Triclinic Cu4P4As7N from first principles

This crystal was modelled from CuPN2 (I-42d) by replacing 87.5% of the N by As in an ordered pattern.

How was it computed?
The geometry is from r2SCAN (VASP, 520 eV cutoff). Single-point runs followed with the hybrid HSE06 (VASP). Values from PBEsol (VASP) follow a separate relaxation.

Computing times, on virtual CPUs of a shared Intel Xeon server
Method | k-points | One run
r2SCAN (VASP) | 7×7×6 | 18 min on 16 CPUs
PBEsol (VASP) | 7×7×6 | 4.3 min on 16 CPUs
HSE06 (VASP) | 6×6×6 | 4.6 h on 16 CPUs
One run is the wall time to compute the 16-atom cell from scratch, at fixed geometry with those k-points, plus any analysis of its bands, orbitals and charges, which differs between methods. HSE06 (VASP) takes its exact exchange from every second k-point along each axis.

The formation energy's elemental references include orthorhombic P.

Where are the atoms?
The crystal is triclinic (P1). Its primitive cell in POSCAR format:
Cu4P4As7N
1.0
2.7649 2.724 -5.1174
2.7601 2.5897 5.0387
5.4763 -5.265 0.074
As N P Cu
7 1 4 4
Direct
0.8667 0.6202 0.0118
0.3837 0.1289 0.4801
0.3529 0.629 0.232
0.8682 0.1141 0.7491
0.3715 0.1097 0.0151
0.8681 0.6224 0.4939
0.3626 0.6157 0.7368
0.9171 0.1582 0.2899
0.9859 0.4445 0.2579
0.4852 0.9959 0.7469
0.4916 0.493 0.9936
0.9942 0.0202 0.4673
0.9873 0.4985 0.7559
0.5902 0.0319 0.2425
0.9774 0.0083 0.0454
0.4976 0.5093 0.4819

What does the calculation predict?
Method | Band gap (eV) | Formation energy (eV/atom) | Volume per atom (Å³)
r2SCAN | 0.10 | 0.078 | 18.46
HSE06 | 0.48 | n/a | n/a
PBEsol | 0.00 | 0.113 | 18.22

The r2SCAN gap is so narrow that the bands may be crossed or inverted.

What is known of its stability?
At 0 K, the machine-learned potential PET-MAD-S 1.6 finds no imaginary vibration in a supercell of 64 atoms. In r2SCAN it is unstable against its elements.